Monoclinic Zr2Ti2TeSe4S3 from first principles

This crystal was derived from ZrTiSe4 (P2/m) by making a 2 + 2 superlattice of Se and S (100) planes, then replacing 25% of the S by Te in an ordered pattern.

The geometry is from r2SCAN+D3(BJ) (VASP, 450 eV cutoff) under symmetry constraints. Values from rev-vdW-DF2 (VASP) follow a separate relaxation.

Computing times, on virtual CPUs of a shared Intel Xeon server
Method | k-points | One run
r2SCAN+D3(BJ) (VASP) | 8×5×3 | not given
r2SCAN+D3(BJ) (GPAW) | 8×5×3 | 4.4 min on 8 CPUs
rev-vdW-DF2 (VASP) | 8×5×3 | not given
r2SCAN+rVV10 (VASP) | 8×5×3 | not given
OFR2 (VASP) | 8×5×3 | not given
HSE06+D3(BJ) (VASP) | 5×3×2 | not given
One run is the wall time to compute the 12-atom cell from scratch, at fixed geometry with those k-points, plus any analysis of its bands, orbitals and charges, which differs between methods.

The formation energy's elemental references include the S8 molecule. The density of states is a broadened average over interpolated bands, and can be 20% or more from the value at the Fermi level itself.

The crystal is monoclinic (Pm). Its primitive cell in fractional coordinates:
a, b, c = 3.642, 6.318, 12.269 Å; α, β, γ = 90.02°, 90°, 90°
Ti 0.5 0.5074 0.0065
Ti 0.5 0.5013 0.5012
Te 0 0.3437 0.8557
Se 0 0.3431 0.3763
Se 0 0.6516 0.1299
Se 0.5 0.1813 0.1302
Se 0.5 0.8238 0.3731
S 0 0.6534 0.6113
S 0.5 0.1818 0.6158
S 0.5 0.8223 0.8898
Zr 0 0.9913 0.0035
Zr 0 0.999 0.5066

Formation energy (eV/atom): r2SCAN+D3(BJ) gives −1.463, rev-vdW-DF2 gives −1.310
Volume per atom (Å³): r2SCAN+D3(BJ) gives 23.52, rev-vdW-DF2 gives 23.11
Density of states within 0.4 eV of E_F (states/eV per atom): r2SCAN+D3(BJ) gives 0.24, rev-vdW-DF2 gives 0.29

It has no band gap in r2SCAN+D3(BJ), and the states at the Fermi level are mainly Ti d.

Its r2SCAN+D3(BJ) energy of mixing from ZrTiSe2S2 and ZrTiTe2Se2 in the P2/m structure is +3 meV/atom.